Tetragonal Sr2MnPtO6 from first principles

Sr2MnPtO6 was modelled from Sr2FeNiO6 (P4/mmm; itself made from SrCoO3 by substitution) by replacing Ni by Pt, then replacing Fe by Mn.

PBE: plane-wave DFT (VASP), gave the structure
HSEsol: hybrid DFT (VASP), at the PBE geometry
PET-OMat-S: machine-learned potential, relaxed for itself
LAK: meta-GGA DFT (VASP), at the PBE geometry

Computing times, on virtual CPUs of a shared server
Method | k-points | One run
PBE (VASP) | 8×8×4 | 2.6 min on 6 CPUs
LAK (VASP) | 8×8×4 | 6.6 min on 8 CPUs
HSEsol (VASP) | 4×4×2 | 14 min on 16 CPUs
PET-OMat-S | n/a | under 1 s on 1 CPU
One run is the wall time to compute the 10-atom cell from scratch, at fixed geometry with those k-points, plus any analysis of its bands, orbitals and charges, which differs between methods.

A machine-learned potential finds that this structure, once disturbed, distorts and gains at least 83 meV per atom. The density of states is a broadened average over interpolated bands, and can be 20% or more from the value at the Fermi level itself. The formation energy's elemental references include antiferromagnetic fcc Mn. The spins were started parallel, and another order may lie lower.

The crystal is tetragonal (P4/mmm). Its primitive cell in fractional coordinates:
a, b, c = 3.967, 3.967, 7.827 Å; α, β, γ = 90°, 90°, 90°
O 0.5 0 0
O 0.5 0.5 0.7425
O 0 0.5 0
O 0.5 0 0.5
O 0.5 0.5 0.2575
O 0 0.5 0.5
Mn 0.5 0.5 0.5
Pt 0.5 0.5 0
Sr 0 0 0.7378
Sr 0 0 0.2622

Formation energy (eV/atom): PBE gives −1.780
Spin moment per atom (μB): PBE gives 0.32, HSEsol gives 0.38, LAK gives 0.31
Volume per atom (Å³): PBE gives 12.32, PET-OMat-S gives 12.57
Bulk modulus (GPa): PET-OMat-S gives 126
Density of states at E_F (states/eV per atom): PBE gives 0.57, LAK gives 0.42

It has no band gap in PBE, and the states at the Fermi level are mainly Pt d and O p.

At 0 K, PET-OMat-S finds it unstable, with imaginary vibration at the zone centre (down to 259i cm⁻¹).